Relaxed structures from a DFT study of interstitial O in Sb2Te3 (R-3m)

They can include metastable forms and reference structures, such as a clean host or a free molecule. Learned potentials proposed many of the starting structures, and made any amorphous part.

A periodic cell (OSb20Te30), relaxed in r2SCAN+rVV10:
51
Lattice="10.7161 -3.7122 0 -4.2864 2.4748 -10.3073 0 14.8487 0" pbc="T T T"
Te 4.342 2.41 -10.272
Te 2.156 6.152 -10.286
Te 4.306 9.9 -10.279
Te -4.246 17.296 -10.294
Te 0.157 2.394 -10.212
Te -2.065 6.164 -10.176
Sb 6.355 1.243 -8.376
Sb 6.46 8.596 -8.352
Sb 0.076 12.359 -8.354
Sb -2.151 16.041 -8.364
Sb 2.192 1.215 -8.308
Sb 4.281 4.884 -8.313
Sb 0.003 4.964 -8.269
Sb -2.127 8.617 -8.276
Sb 2.198 8.662 -8.305
Sb 4.347 12.358 -8.336
Te 6.449 11.055 -6.658
Te 0.032 14.773 -6.663
Te 4.331 -0.038 -6.599
Te -2.165 3.673 -6.555
Te 2.22 3.686 -6.552
Te 6.416 3.694 -6.608
Te 0.019 7.425 -6.585
Te 4.301 7.398 -6.635
Te -2.139 11.132 -6.63
Te 2.175 11.149 -6.615
Te -0.371 2.643 -4.241
Te 6.34 -1.29 -3.765
Te 8.558 2.56 -3.656
Te 2.193 6.125 -3.71
Te 6.453 6.15 -3.672
Te 4.31 9.846 -3.664
Te 8.601 9.849 -3.703
Te 0.041 9.88 -3.667
Te 4.369 2.406 -3.643
Te 2.176 13.628 -3.65
O 0.877 2.341 -2.621
Sb 8.52 -2.433 -2.301
Sb -0.052 4.925 -2.178
Sb 4.294 4.952 -1.957
Sb 8.586 4.998 -1.951
Sb 4.281 12.335 -1.976
Sb 0.039 12.4 -1.962
Sb 6.421 1.27 -1.93
Sb 2.134 8.617 -1.95
Sb 6.419 8.655 -1.932
Sb 2.303 1.218 -1.819
Te 0.027 7.287 -0.089
Te 4.313 7.386 -0.026
Te 2.155 11.086 -0.008
Te 6.508 11.124 -0.03

A periodic cell (OSb38Te57), relaxed in r2SCAN+rVV10:
96
Lattice="-4.2864 9.8991 -10.3073 -15.0026 3.7122 0 -4.2864 12.3739 10.3073" pbc="T T T"
Sb -8.548 12.35 -8.372
Sb -17.159 12.378 -8.405
Sb -12.851 12.334 -8.24
Te -4.306 7.417 -6.707
Te -6.396 11.124 -6.675
Te -17.124 14.82 -6.674
Te -8.518 14.818 -6.681
Te -14.981 11.105 -6.61
Te -10.594 11.078 -6.636
Te -12.801 14.82 -6.609
Te -12.824 9.905 -3.69
Te -14.98 13.615 -3.656
Te -10.67 13.596 -3.661
Te -12.834 17.308 -3.657
Te -10.657 6.163 -3.637
Te -6.406 6.174 -3.613
Te -8.551 9.879 -3.635
Te -4.281 9.914 -3.637
Te -17.21 10.027 -3.646
Te -6.407 13.602 -3.647
Te -17.142 17.311 -3.65
Te -8.549 17.32 -3.64
O -14.136 6.071 -2.651
Sb -15.084 8.742 -2.161
Sb -8.53 4.947 -1.963
Sb -10.684 8.646 -1.962
Sb -12.83 12.374 -1.982
Sb -8.543 12.362 -1.96
Sb -19.269 16.101 -1.953
Sb -14.967 16.092 -1.971
Sb -10.679 16.064 -1.98
Sb -6.41 16.08 -1.954
Sb -17.148 19.778 -1.95
Sb -12.885 19.817 -2.009
Sb -12.727 4.935 -1.868
Sb -4.29 4.969 -1.874
Sb -6.41 8.673 -1.944
Sb -17.129 12.434 -1.941
Sb -8.513 19.81 -1.947
Te -14.976 11.041 -0.104
Te -12.823 22.282 -0.073
Te -14.972 3.709 0.003
Te -6.411 3.689 0.008
Te -2.103 3.678 -0.044
Te -8.552 7.403 0.003
Te -4.267 7.399 -0.016
Te -10.697 11.115 -0.008
Te -6.411 11.123 0.009
Te -12.847 14.819 -0.028
Te -8.555 14.828 -0.005
Te -17.129 14.866 0.018
Te -14.989 18.548 -0.016
Te -10.701 18.537 0.009
Te -19.277 18.552 0.016
Te -17.146 22.239 0.034
Te -21.417 22.253 -0.002
Te -10.587 3.635 0.126
Te -12.792 7.413 0.074
Sb -14.972 6.164 1.942
Sb -10.736 6.172 1.949
Sb -17.14 9.817 1.891
Sb -8.569 9.873 1.947
Sb -10.737 13.563 1.946
Sb -12.874 17.313 1.943
Sb -8.678 17.338 1.868
Sb -14.961 21.032 1.944
Sb -10.673 21.046 1.947
Sb -6.443 6.138 1.995
Sb -12.836 9.829 1.964
Sb -4.274 9.872 1.978
Sb -15.012 13.581 1.956
Sb -6.43 13.571 1.974
Sb -17.148 17.302 1.953
Sb -19.233 21.013 2.038
Te -14.986 8.643 3.634
Te -6.409 8.627 3.646
Te -17.123 12.328 3.612
Te -8.566 12.346 3.641
Te -12.854 12.357 3.636
Te -14.997 16.038 3.627
Te -10.732 16.075 3.605
Te -12.821 19.772 3.619
Te -10.693 8.648 3.654
Te -19.263 16.043 3.651
Te -6.436 16.059 3.657
Te -17.067 19.771 3.667
Te -19.727 18.786 6.134
Te -6.438 11.089 6.609
Te -8.711 14.837 6.63
Te -14.989 11.134 6.67
Te -10.733 11.119 6.657
Te -12.859 14.83 6.678
Te -17.135 14.858 6.679
Sb -6.522 13.668 8.054
Sb -14.983 13.603 8.366
Sb -10.736 13.588 8.409

A periodic cell (OSb20Te30), relaxed in r2SCAN+rVV10:
51
Lattice="10.7161 -3.7122 0 -4.2864 2.4748 -10.3073 0 14.8487 0" pbc="T T T"
Te -0.028 2.488 -10.294
Te -2.168 6.208 -10.285
Te 0.007 9.927 -10.284
Te 4.276 9.904 -10.284
Te -2.114 13.602 -10.295
Te -4.233 17.286 -10.277
Sb 2.054 1.252 -8.368
Sb 6.403 1.254 -8.36
Sb 4.282 4.911 -8.371
Sb -0.031 4.942 -8.301
Sb 2.154 8.643 -8.329
Sb -2.137 8.69 -8.3
Sb 6.433 8.682 -8.318
Sb 0.017 12.394 -8.339
Sb 4.238 12.356 -8.327
Sb -2.161 16.103 -8.336
Te 4.17 0.058 -6.653
Te -2.184 3.728 -6.602
Te 2.113 3.73 -6.639
Te 6.398 3.726 -6.644
Te -0.02 7.437 -6.617
Te 4.272 7.406 -6.649
Te 2.119 11.122 -6.619
Te -2.146 11.18 -6.609
Te 6.379 11.171 -6.617
Te -0.018 14.883 -6.615
Te 5.941 -0.983 -4.07
Te 0.09 2.466 -3.654
Te 4.252 2.545 -3.663
Te 8.575 2.477 -3.684
Te 2.155 6.189 -3.678
Te 6.449 6.186 -3.668
Te 0.025 9.838 -3.678
Te 8.666 9.781 -3.685
Te 4.311 9.903 -3.692
Te 2.063 13.61 -3.714
O 7.501 -2.015 -3.525
Sb 6.355 1.313 -2.061
Sb 4.183 12.431 -2.083
Sb 8.698 -2.561 -2.001
Sb -0.018 4.953 -1.954
Sb 4.283 5.012 -1.962
Sb 2.165 8.663 -1.96
Sb 6.438 8.696 -1.968
Sb -0.005 12.298 -1.993
Sb 2.114 1.267 -1.908
Sb 8.56 4.942 -1.943
Te 8.552 -0.026 -0.038
Te 6.408 3.695 -0.03
Te 0.008 7.443 0
Te 6.423 11.172 -0.047

A periodic cell (OSb38Te57), relaxed in r2SCAN+rVV10:
96
Lattice="-4.2864 9.8991 -10.3073 -15.0026 3.7122 0 -4.2864 12.3739 10.3073" pbc="T T T"
Sb -17.16 12.31 -8.391
Sb -12.893 12.35 -8.348
Sb -8.602 12.376 -8.333
Te -4.283 7.405 -6.692
Te -15.017 11.116 -6.685
Te -10.725 11.133 -6.657
Te -6.432 11.123 -6.685
Te -17.159 14.815 -6.688
Te -12.883 14.842 -6.678
Te -8.602 14.879 -6.662
Te -9.072 17.631 -3.931
Te -10.718 6.186 -3.671
Te -6.426 6.181 -3.657
Te -12.882 9.912 -3.675
Te -8.575 9.901 -3.664
Te -6.345 13.488 -3.653
Te -15.047 13.623 -3.659
Te -10.732 13.628 -3.673
Te -17.147 17.317 -3.654
Te -17.154 9.903 -3.645
Te -4.275 9.865 -3.645
O -7.452 16.59 -3.646
Te -12.939 17.348 -3.631
Sb -6.298 16.011 -2.087
Sb -8.568 4.949 -1.989
Sb -12.847 4.96 -1.986
Sb -14.983 8.684 -1.967
Sb -10.711 8.678 -1.994
Sb -6.435 8.651 -1.965
Sb -12.871 12.394 -2.003
Sb -8.561 12.375 -1.971
Sb -19.255 16.032 -1.97
Sb -10.822 16.117 -2.003
Sb -17.09 19.805 -1.966
Sb -8.613 19.889 -1.985
Sb -4.278 4.965 -1.949
Sb -17.135 12.355 -1.947
Sb -15.034 16.074 -1.941
Sb -12.885 19.833 -1.889
Te -10.753 11.156 -0.067
Te -8.562 14.87 -0.057
Te -21.438 22.24 -0.056
Te -15.003 3.723 -0.011
Te -10.721 3.696 -0.029
Te -6.435 3.709 -0.007
Te -2.148 3.731 0.005
Te -12.865 7.416 -0.029
Te -8.604 7.417 -0.041
Te -4.298 7.423 0.004
Te -15.002 11.137 -0.002
Te -6.426 11.126 -0.02
Te -17.138 14.815 0.046
Te -12.892 14.851 -0.017
Te -19.226 18.519 0.034
Te -15.005 18.547 0.035
Te -10.73 18.56 0.001
Te -17.14 22.266 -0.006
Te -12.869 22.289 0.013
Sb -6.475 6.166 1.927
Sb -12.882 9.877 1.939
Sb -8.64 9.901 1.86
Sb -10.696 13.61 1.917
Sb -6.458 13.625 1.886
Sb -8.592 17.303 1.92
Sb -19.326 20.999 1.905
Sb -10.739 21.008 1.941
Sb -15.022 6.174 1.958
Sb -10.758 6.152 1.951
Sb -17.173 9.899 1.978
Sb -4.286 9.899 1.97
Sb -15 13.592 1.997
Sb -17.168 17.291 2.014
Sb -12.878 17.299 1.981
Sb -15.036 21.006 1.982
Te -6.541 8.694 3.539
Te -10.723 8.648 3.602
Te -15.006 8.659 3.635
Te -12.808 12.352 3.616
Te -8.591 12.366 3.585
Te -19.323 16.077 3.644
Te -10.692 16.066 3.624
Te -6.439 16.073 3.603
Te -12.848 19.79 3.648
Te -17.133 12.338 3.687
Te -14.973 16.056 3.691
Te -17.166 19.797 3.651
Te -17.151 14.841 6.64
Te -12.851 14.847 6.646
Te -14.883 11.125 6.652
Te -10.689 11.144 6.67
Te -6.481 11.171 6.692
Te -8.569 14.861 6.669
Te -19.299 18.576 6.66
Sb -14.983 13.608 8.344
Sb -10.71 13.636 8.342
Sb -6.421 13.671 8.383

A periodic cell (OSb20Te30), relaxed in HSE06:
51
Lattice="10.7161 -3.7122 0 -4.2864 2.4748 -10.3073 0 14.8487 0" pbc="T T T"
Te 4.3 2.508 -10.279
Te -2.123 6.195 -10.292
Te 2.188 6.189 -10.294
Te -4.268 9.909 -10.302
Te 0.083 9.875 -10.281
Te 4.306 9.901 -10.281
Te 2.139 13.63 -10.278
Sb 4.349 4.983 -8.36
Sb 6.379 8.667 -8.355
Sb -0.012 12.405 -8.37
Sb -2.127 16.047 -8.355
Sb 6.47 1.225 -8.339
Sb 2.178 1.281 -8.301
Sb 0.045 4.964 -8.316
Sb -2.164 8.654 -8.335
Sb 2.161 8.688 -8.339
Sb 4.274 12.368 -8.311
Te 4.291 0.024 -6.653
Te -2.141 3.704 -6.69
Te 6.436 3.706 -6.664
Te -0.011 7.455 -6.665
Te -2.222 11.178 -6.668
Te 2.121 11.169 -6.657
Te 6.427 11.158 -6.664
Te -0.012 14.862 -6.67
Te 2.153 3.753 -6.634
Te 4.307 7.444 -6.642
Te -0.445 10.161 -4.015
Te 2.233 6.095 -3.652
Te 6.443 6.193 -3.673
Te 6.451 -1.229 -3.632
Te 4.322 2.439 -3.631
Te 0.025 2.484 -3.617
Te 8.609 2.47 -3.638
Te 4.452 9.854 -3.59
Te 8.548 9.992 -3.632
Te 2.157 13.627 -3.637
O 1.346 9.597 -3.518
Sb 4.312 4.906 -1.966
Sb 8.52 4.979 -2.048
Sb 2.318 8.638 -2.031
Sb -0.091 12.491 -2.047
Sb 8.573 -2.392 -1.945
Sb 2.143 1.246 -1.933
Sb 6.443 1.245 -1.933
Sb 0.027 4.987 -1.944
Sb 6.469 8.692 -1.873
Sb 4.273 12.397 -1.924
Te 4.308 0.013 -0.007
Te 2.154 11.125 -0.015
Te 0.003 14.846 -0.025

A periodic cell (OSb20Te30, charge -1, net moment 1 μB), relaxed in HSE06:
51
Lattice="10.7161 -3.7122 0 -4.2864 2.4748 -10.3073 0 14.8487 0" pbc="T T T"
Te 2.091 6.171 -10.298
Te 0.035 9.91 -10.284
Te 2.247 13.606 -10.255
Te -0.044 2.421 -10.218
Te 4.29 9.882 -10.24
Te -2.116 13.592 -10.202
Te -4.032 17.031 -9.872
Sb 2.126 1.202 -8.395
Sb 4.293 4.858 -8.398
Sb -2.163 8.588 -8.354
Sb 6.409 1.132 -8.329
Sb -0.002 4.907 -8.326
Sb 2.176 8.596 -8.306
Sb 0.126 12.324 -8.335
Sb 6.492 8.632 -8.248
Sb 4.322 12.331 -8.191
Sb -2.022 15.986 -8.075
Te 2.147 3.738 -6.685
Te 6.401 3.721 -6.674
Te 4.271 7.341 -6.663
Te -0.047 7.399 -6.655
Te -2.118 11.074 -6.667
Te 4.272 0.034 -6.604
Te -2.182 3.733 -6.572
Te 2.117 11.043 -6.586
Te 6.424 11.064 -6.495
Te 0.24 14.745 -6.48
Te -0.011 2.619 -3.957
Te 6.225 -1.155 -3.792
Te 4.291 2.537 -3.698
Te 8.641 9.841 -3.655
Te 8.537 2.503 -3.62
Te 2.142 6.238 -3.615
Te 6.446 6.215 -3.588
Te 4.32 9.894 -3.567
Te 2.121 13.542 -3.636
Te 0.009 9.898 -3.547
Sb 8.699 -2.379 -2.222
Sb 6.311 1.245 -2.062
Sb 1.75 1.293 -2.093
Sb 4.256 4.908 -1.988
Sb -0.031 5.048 -1.965
Sb 8.525 4.984 -1.884
Sb 6.452 8.669 -1.895
Sb 0.022 12.329 -1.929
Sb 4.32 12.454 -1.941
Sb 2.206 8.687 -1.85
O -0.19 0.852 -1.394
Te 8.575 -0.05 -0.036
Te 2.113 3.687 -0.03
Te 0 7.416 -0.007

A periodic cell (OSb20Te30, charge -2), relaxed in HSE06:
51
Lattice="10.7161 -3.7122 0 -4.2864 2.4748 -10.3073 0 14.8487 0" pbc="T T T"
Te 4.303 9.92 -10.305
Sb -2.129 8.544 -8.453
Sb 6.451 1.164 -8.391
Sb 2.215 1.307 -8.432
Sb 0.005 4.881 -8.395
Sb 4.338 5.035 -8.378
Sb 4.148 12.402 -8.401
Sb 2.188 8.671 -8.328
Sb 6.779 8.912 -8.038
Sb -0.304 12.584 -7.986
Sb -2.119 15.725 -7.979
O -2.144 13.638 -7.512
Te 4.251 0.054 -6.709
Te -2.158 3.736 -6.705
Te 2.145 3.744 -6.726
Te 6.417 3.696 -6.737
Te -0.01 7.364 -6.745
Te 4.25 7.439 -6.661
Te 2.134 11.156 -6.656
Te -2.144 10.826 -6.546
Te 6.15 11.371 -6.485
Te 0.251 15.037 -6.418
Te 6.44 -1.226 -3.675
Te 4.289 2.46 -3.661
Te 2.172 6.127 -3.695
Te 4.323 9.821 -3.715
Te 0.029 9.886 -3.695
Te 8.545 9.894 -3.652
Te 2.15 13.549 -3.726
Te -0.009 2.474 -3.644
Te 8.597 2.5 -3.627
Te 6.442 6.187 -3.615
Sb 2.113 1.223 -2.064
Sb 4.284 12.382 -2.062
Sb 8.581 4.925 -1.982
Sb 0.037 5.025 -1.985
Sb 2.196 8.7 -2.015
Sb -0.009 12.349 -1.996
Sb 8.578 -2.518 -1.875
Sb 6.348 1.194 -1.947
Sb 4.271 5.013 -1.938
Sb 6.475 8.662 -1.919
Te 2.131 11.096 -0.262
Te 4.248 -0.057 -0.075
Te 2.141 3.65 -0.063
Te 8.58 0.023 -0.019
Te 6.441 3.73 -0.022
Te 0.032 7.453 -0.007
Te 4.273 7.453 -0.015
Te 6.363 11.152 -0.027
Te -0.006 14.813 -0.044

A periodic cell (OSb20Te30), relaxed in DD-RSH-CAM:
51
Lattice="10.7161 -3.7122 0 -4.2864 2.4748 -10.3073 0 14.8487 0" pbc="T T T"
Te 4.299 2.508 -10.279
Te -2.121 6.197 -10.291
Te 2.188 6.19 -10.299
Te -4.271 9.912 -10.306
Te 0.082 9.876 -10.283
Te 4.306 9.902 -10.28
Te 2.14 13.634 -10.276
Sb -0.01 12.404 -8.36
Sb 6.468 1.228 -8.334
Sb 2.175 1.28 -8.292
Sb 0.042 4.965 -8.309
Sb 4.346 4.98 -8.348
Sb -2.164 8.655 -8.329
Sb 2.159 8.687 -8.33
Sb 6.376 8.672 -8.347
Sb 4.273 12.374 -8.302
Sb -2.129 16.05 -8.35
Te -2.144 3.706 -6.664
Te 4.29 0.026 -6.628
Te 6.43 3.707 -6.637
Te 2.151 3.76 -6.604
Te 4.297 7.448 -6.616
Te -0.02 7.46 -6.64
Te -2.226 11.183 -6.639
Te 2.114 11.172 -6.628
Te 6.421 11.163 -6.637
Te -0.015 14.862 -6.646
Te -0.419 10.15 -4.039
Te 6.452 -1.233 -3.66
Te 4.325 2.437 -3.658
Te 8.612 2.467 -3.662
Te 2.232 6.097 -3.682
Te 6.448 6.192 -3.702
Te 8.552 9.989 -3.653
Te 2.162 13.627 -3.661
Te 0.03 2.482 -3.642
Te 4.452 9.852 -3.615
O 1.345 9.591 -3.504
Sb 8.533 4.98 -2.058
Sb -0.084 12.481 -2.056
Sb 8.572 -2.397 -1.953
Sb 4.315 4.908 -1.976
Sb 0.028 4.984 -1.954
Sb 2.311 8.634 -2.04
Sb 2.146 1.246 -1.94
Sb 6.445 1.244 -1.943
Sb 6.471 8.687 -1.887
Sb 4.276 12.394 -1.936
Te 4.308 0.013 -0.006
Te 2.15 11.127 -0.014
Te 0.001 14.846 -0.025

A periodic cell (OSb20Te30, charge -1, net moment 1 μB), relaxed in DD-RSH-CAM:
51
Lattice="10.7161 -3.7122 0 -4.2864 2.4748 -10.3073 0 14.8487 0" pbc="T T T"
Te 0.028 9.898 -10.282
Te 2.248 13.605 -10.258
Te -0.042 2.431 -10.238
Te 4.299 9.892 -10.232
Te -2.103 13.597 -10.21
Te -4.109 17.063 -9.888
Sb 2.13 1.206 -8.358
Sb 4.292 4.866 -8.388
Sb -2.163 8.588 -8.354
Sb 6.404 1.146 -8.313
Sb -0.016 4.893 -8.319
Sb 2.158 8.601 -8.315
Sb 6.477 8.624 -8.254
Sb 0.107 12.325 -8.311
Sb 4.309 12.325 -8.156
Sb -2.034 15.995 -8.108
Te 2.135 3.734 -6.652
Te 4.272 7.342 -6.658
Te -2.119 11.067 -6.658
Te 6.392 3.736 -6.64
Te -0.046 7.392 -6.65
Te 4.259 0.044 -6.536
Te -2.18 3.739 -6.547
Te 2.101 11.029 -6.545
Te 6.433 11.069 -6.471
Te 0.195 14.769 -6.458
Te 0.004 2.605 -3.974
Te 6.261 -1.19 -3.829
Te 4.302 2.53 -3.74
Te 8.639 9.841 -3.666
Te 2.135 13.536 -3.677
Te 8.544 2.492 -3.648
Te 2.151 6.229 -3.638
Te 6.448 6.211 -3.6
Te 0.018 9.919 -3.556
Te 4.331 9.899 -3.586
Sb 8.693 -2.385 -2.207
Sb 6.316 1.231 -2.06
Sb 1.824 1.289 -2.123
Sb 4.263 4.92 -1.984
Sb -0.026 5.011 -1.991
Sb 8.536 4.975 -1.897
Sb 2.183 8.69 -1.882
Sb 6.454 8.674 -1.892
Sb 0.02 12.372 -1.908
Sb 4.329 12.44 -1.942
O -0.149 0.864 -1.407
Te 8.573 -0.048 -0.034
Te 2.108 3.679 -0.027
Te 6.384 3.685 -0.001
Te -0.002 7.414 -0.003

A periodic cell (OSb20Te30, charge -2), relaxed in DD-RSH-CAM:
51
Lattice="10.7161 -3.7122 0 -4.2864 2.4748 -10.3073 0 14.8487 0" pbc="T T T"
Te 4.302 9.913 -10.305
Sb 6.448 1.167 -8.383
Sb 2.204 1.302 -8.421
Sb 0.005 4.879 -8.39
Sb 4.338 5.034 -8.37
Sb -2.132 8.548 -8.448
Sb 4.154 12.402 -8.395
Sb 2.184 8.675 -8.319
Sb 6.786 8.92 -8.025
Sb -0.313 12.595 -7.977
Sb -2.121 15.716 -7.975
O -2.144 13.64 -7.535
Te 4.249 0.053 -6.686
Te -2.162 3.726 -6.686
Te 2.146 3.747 -6.702
Te 6.415 3.696 -6.711
Te -0.015 7.365 -6.721
Te 4.257 7.448 -6.638
Te 2.124 11.163 -6.632
Te -2.146 10.829 -6.517
Te 6.154 11.376 -6.447
Te 0.243 15.042 -6.377
Te 2.152 13.546 -3.754
Te 6.448 -1.227 -3.698
Te -0.011 2.476 -3.664
Te 4.294 2.463 -3.685
Te 2.175 6.128 -3.724
Te 4.331 9.813 -3.749
Te 0.034 9.881 -3.723
Te 8.55 9.898 -3.676
Te 8.596 2.494 -3.65
Te 6.442 6.186 -3.64
Sb 2.116 1.218 -2.069
Sb 4.287 12.377 -2.072
Sb 6.357 1.199 -1.952
Sb 8.582 4.927 -1.991
Sb 0.036 5.022 -1.988
Sb 2.196 8.689 -2.027
Sb -0.012 12.35 -2.005
Sb 8.574 -2.516 -1.881
Sb 4.27 5.007 -1.946
Sb 6.476 8.661 -1.93
Te 2.134 11.093 -0.271
Te 4.243 -0.06 -0.074
Te 2.141 3.651 -0.06
Te 8.58 0.027 -0.015
Te 6.44 3.731 -0.019
Te 0.034 7.459 -0.008
Te 4.275 7.457 -0.013
Te 6.36 11.149 -0.02
Te -0.003 14.81 -0.043
